Relaxed structures: C16H22N2O4S

Hydrostatic pressure was applied to C16H22N2O4S. The atoms and the lattice relaxed at each pressure.

C16H22N2O4S (P1), at 2 GPa, relaxed in rVV10 (our DFT code):
45
Lattice="4.961 0.213 -0.0182 1.944 5.1424 0.041 2.1836 1.5291 14.8303" pbc="T T T"
H 6.469 5.047 0.255
H 3.237 0.93 0.902
O 5.685 2.021 0.939
C 5.86 5.237 1.144
H 5.318 4.33 1.414
C 0.681 1.215 2.035
H 2.71 2.93 2.217
O 6.715 5.539 2.28
C 1.502 1.502 3.203
C 2.506 2.416 3.159
H 4.551 4.172 3.345
H 1.294 0.959 4.123
C 3.311 2.73 4.291
C 4.349 3.61 4.256
H 6.313 5.651 4.706
H 3.092 2.221 5.231
C 5.216 3.86 5.376
C 6.131 4.893 5.455
N 5.217 3.009 6.476
S 6.996 4.838 6.928
C 6.103 3.384 7.356
H 2.454 0.835 7.497
H 3.574 2.082 8.066
C 2.692 1.493 8.34
C 6.46 2.621 8.605
H 5.582 2.022 8.882
H 4.856 6.011 9.252
N 6.762 3.532 9.703
H 2.777 3.485 9.991
O 4.561 3.717 10.313
C 5.762 3.942 10.529
H 3.745 5.935 11.338
H 3.262 1.83 11.413
O 6.263 4.618 11.589
C 4.53 6.309 12.006
H 3.665 3.751 12.575
C 5.331 5.171 12.628
H 2.118 1.767 12.756
C 4.483 4.061 13.226
H 7.065 6.314 13.216
H 5.123 3.2 13.448
C 6.298 5.69 13.682
H 4.062 4.397 14.179
H 6.781 4.857 14.204
H 5.752 6.303 14.41

C16H22N2O4S (P1), at 2 GPa, relaxed in r2SCAN+D3(BJ) (VASP):
45
Lattice="4.939 0.2323 -0.0403 1.956 5.1207 0.0233 2.1146 1.5039 14.6971" pbc="T T T"
H 6.461 5.001 0.242
H 3.211 0.908 0.865
O 5.671 1.968 0.879
C 5.844 5.207 1.114
H 5.305 4.309 1.397
C 5.601 1.421 1.975
H 2.682 2.889 2.157
O 6.679 5.541 2.24
C 2.473 2.405 3.108
C 1.47 1.502 3.174
H 4.506 4.162 3.275
H 1.253 0.993 4.104
C 3.271 2.736 4.23
C 4.304 3.607 4.183
H 6.264 5.639 4.635
H 3.053 2.242 5.173
C 5.168 3.856 5.296
C 6.084 4.881 5.377
N 5.169 3.006 6.387
S 6.939 4.809 6.836
C 6.051 3.379 7.263
H 2.428 0.83 7.424
H 3.525 2.101 7.958
C 2.667 1.497 8.252
C 6.408 2.618 8.504
H 5.541 2.012 8.777
H 4.872 6.013 9.145
N 6.702 3.519 9.596
H 2.73 3.459 9.904
O 4.515 3.69 10.195
C 5.707 3.921 10.412
H 3.716 5.91 11.202
H 3.211 1.821 11.32
O 6.196 4.592 11.463
C 4.489 6.277 11.878
H 3.614 3.742 12.452
C 5.281 5.143 12.492
H 2.06 1.744 12.644
C 4.436 4.043 13.092
H 7.011 6.271 13.064
H 5.07 3.184 13.307
C 6.248 5.656 13.535
H 4.029 4.378 14.043
H 6.727 4.826 14.051
H 5.708 6.272 14.257

C16H22N2O4S (P1), at 4 GPa, relaxed in r2SCAN+D3(BJ) (VASP):
45
Lattice="4.8445 0.2534 -0.0307 1.9455 4.9678 0.0365 2.1006 1.4997 14.57" pbc="T T T"
H 6.335 4.76 0.269
H 3.151 0.938 0.782
O 5.573 1.902 0.842
C 5.708 5.053 1.106
H 5.1 4.209 1.407
C 5.486 1.386 1.951
H 2.685 2.81 2.086
O 6.529 5.382 2.242
C 2.454 2.358 3.048
C 1.443 1.469 3.131
H 4.5 4.101 3.219
H 1.224 0.992 4.076
C 4.28 3.557 4.127
C 3.234 2.701 4.173
H 6.244 5.567 4.591
H 2.997 2.225 5.119
C 5.135 3.798 5.243
C 6.065 4.808 5.328
N 5.128 2.942 6.328
S 6.924 4.717 6.776
C 6.019 3.299 7.199
H 4.438 5.678 7.485
H 3.563 2.044 7.868
C 2.733 1.436 8.223
C 6.365 2.561 8.451
H 5.503 1.952 8.735
H 4.967 5.873 9.162
N 6.636 3.499 9.516
H 2.755 3.431 9.817
O 4.456 3.577 10.137
C 5.64 3.859 10.339
H 3.619 5.839 11.133
H 3.121 1.903 11.266
O 6.108 4.553 11.38
C 4.386 6.199 11.82
H 3.487 3.685 12.335
C 5.174 5.057 12.414
H 6.809 2.057 12.55
C 4.326 3.943 12.968
H 6.923 6.11 13.044
H 4.953 3.07 13.129
C 6.122 5.528 13.488
H 3.947 4.236 13.943
H 6.554 4.678 14.01
H 5.585 6.161 14.194
